Crystal record: Ga8Al2AsPSb8 (Cm)

This crystal was derived from Ga4AlAsSb4 (R3m; itself made from GaSb by substitution) by replacing 50% of the As by P in an ordered pattern.

Structure relaxed by r2SCAN in the program VASP. Relaxed separately: PBEsol (VASP) and the machine-learned potential PET-OMat-S.

Computing times, on virtual CPUs of a shared Intel Xeon server
Method | k-points | One run
r2SCAN (VASP) | 7×4×7 | 4.9 min on 16 CPUs
PBEsol (VASP) | 7×4×7 | 2.7 min on 16 CPUs
MS-PBEl (VASP) | 7×4×7 | 5.7 min on 16 CPUs
PET-OMat-S | n/a | under 1 s on 1 CPU
One run is the wall time to compute the 20-atom cell from scratch, at fixed geometry with those k-points, plus any analysis of its bands, orbitals and charges, which differs between methods.

The formation energy's elemental references include orthorhombic P. The density of states is a broadened average over interpolated bands, and can be 20% or more from the value at the Fermi level itself. The k-mesh alone can make changes of about 3% in the density of states, so its trend here is hardly resolved.

The crystal is monoclinic (Cm). Its primitive cell in extended XYZ format, in Å:
20
Lattice="-4.2708 0 0 0 -7.3922 -0.0017 2.1354 1.236 17.4311" pbc="T T T"
Al 0 -4.928 13.836
Al -2.135 -1.225 13.869
Ga 0 -7.39 0.027
Ga -2.135 -3.701 0.015
Ga 0 -0.051 10.255
Ga -2.135 -3.643 10.251
Ga 0 -2.456 7.196
Ga -2.135 -6.16 7.119
Ga 0 -4.919 3.588
Ga -2.135 -1.239 3.591
P 0 -2.458 9.566
As -2.135 -6.162 9.567
Sb 0 -4.929 16.518
Sb -2.135 -1.227 16.538
Sb 0 -0.009 12.921
Sb -2.135 -3.682 12.917
Sb 0 -4.912 6.229
Sb -2.135 -1.242 6.239
Sb 0 0.003 2.679
Sb -2.135 -3.698 2.659

At 0 K, PET-OMat-S finds no imaginary vibration in a supercell of 40 atoms.

Formation energy (eV/atom): r2SCAN gives −0.248, PBEsol gives −0.130, PET-OMat-S gives −0.157
Volume per atom (Å³): r2SCAN gives 27.51, PBEsol gives 27.26, PET-OMat-S gives 28.52
Bulk modulus (GPa): PET-OMat-S gives 48
Density of states within 0.4 eV of E_F (states/eV per atom): r2SCAN gives 0.04, PBEsol gives 0.05

It has no band gap in r2SCAN, and the states at the Fermi level are mainly Sb p and Ga p.